Relaxed structures: NiB

Films of NiB with (001) faces were cut to different thicknesses. Each has the bulk's composition, and bare surfaces. The in-plane lattice was held at the bulk's, and all atoms relaxed.

The (001) surface of NiB (Cmcm), 4.5 Å film, relaxed in PBEsol (GPAW):
6
Lattice="3.9318 -0.0024 0 -1.0653 2.6936 0 0 0 15.9699" pbc="T T F"
B 2.921 1.155 6.547
Ni 0.979 0.387 6.607
B -0.014 1.552 7.985
Ni 1.882 2.302 7.985
Ni 0.979 0.387 9.363
B 2.921 1.155 9.423
